Crystal record: MgW2Si2 (P4/mbm)

This crystal was derived from MgMo2Si2 (P4/mbm) by replacing Mo by W.

Method
PBEsol: plane-wave DFT (our DFT code), gave the structure
PET-OMat-S: machine-learned potential, relaxed for itself
r2SCAN: meta-GGA DFT (our DFT code), relaxed for itself
SOGGA: plane-wave DFT (VASP), relaxed for itself

Computing times, on virtual CPUs of a shared AMD EPYC server
Method | k-points | One run
PBEsol (our DFT code) | 5×5×9 | 18 s on 1 CPU
SOGGA (VASP) | 5×5×9 | not given
r2SCAN (our DFT code) | 5×5×9 | 44 s on 1 CPU
HSE06 (our DFT code) | 5×5×9 | 54 s on 4 CPUs
HISS+SOC (our DFT code) | 5×5×9 | 2.4 min on 16 CPUs
PET-OMat-S | n/a | under 1 s on 1 CPU
One run is the wall time to compute the 10-atom cell from scratch, at fixed geometry with those k-points, plus any analysis of its bands, orbitals and charges, which differs between methods.

SOGGA is a GGA for solids, which keeps the gradient expansion to second order.

Structure
Tetragonal, P4/mbm (No. 127), with a = 6.624 Å, c = 3.294 Å
Mg 2a (0, 0, 0)
Si 4g (0.131, 0.369, 0)
W 4h (0.336, 0.164, 1/2)

Properties
Property | PBEsol | PET-OMat-S | r2SCAN | SOGGA
Formation energy (eV/atom) | −0.112 | −0.036 | −0.071 | −0.154
Volume per atom (Å³) | 14.45 | 14.82 | 14.50 | 14.38
Bulk modulus (GPa) | 192 | 173 | n/a | n/a
Shear modulus (GPa) | 108 | 97 | n/a | n/a
Debye temperature from elasticity (K) | 440 | 420 | n/a | n/a
Highest TO phonon at Γ (cm⁻¹) | 512 | 505 | n/a | n/a

It has no band gap in PBEsol. It has none in HSE06 or HISS+SOC either.

Stability
At 0 K, PBEsol finds no imaginary vibration at the zone centre.